Relaxed structures: Zr3MoSe6

In Zr3MoSe6, every Zr atom was replaced by Ti or Hf. Each began in the structure of Zr3MoSe6, and the atoms and the lattice relaxed within its symmetry.

Ti3MoSe6 (R-3), spin-polarized, relaxed in PBEsol (VASP):
{"group": "R-3", "cell": {"a": 6.168, "c": 17.404}, "sites": [["Mo", "3a", 0, 0, 0], ["Se", "18f", 0.0021, 0.3474, 0.9213], ["Ti", "3b", 0, 0, 0.5], ["Ti", "6c", 0, 0, 0.1624]]}

Hf3MoSe6 (R-3), spin-polarized, relaxed in PBEsol (VASP):
{"group": "R-3", "cell": {"a": 6.388, "c": 17.759}, "sites": [["Hf", "3b", 0, 0, 0.5], ["Hf", "6c", 0, 0, 0.1637], ["Mo", "3a", 0, 0, 0], ["Se", "18f", 0.0009, 0.6576, 0.9242]]}

Ti3MoSe6 (R-3), held on the lattice of Zr3MoSe6, spin-polarized, relaxed in r2SCAN (VASP):
{"group": "R-3", "cell": {"a": 6.503, "c": 18.551}, "sites": [["Mo", "3a", 0, 0, 0], ["Se", "18f", 0.0002, 0.672, 0.0856], ["Ti", "3b", 0, 0, 0.5], ["Ti", "6c", 0, 0, 0.164]]}

Ti3MoSe6 (R-3), held on the lattice of Zr3MoSe6, spin-polarized, relaxed in PBEsol (VASP):
{"group": "R-3", "cell": {"a": 6.378, "c": 18.119}, "sites": [["Mo", "3a", 0, 0, 0], ["Se", "18f", 0.0008, 0.6652, 0.0826], ["Ti", "3b", 0, 0, 0.5], ["Ti", "6c", 0, 0, 0.1629]]}
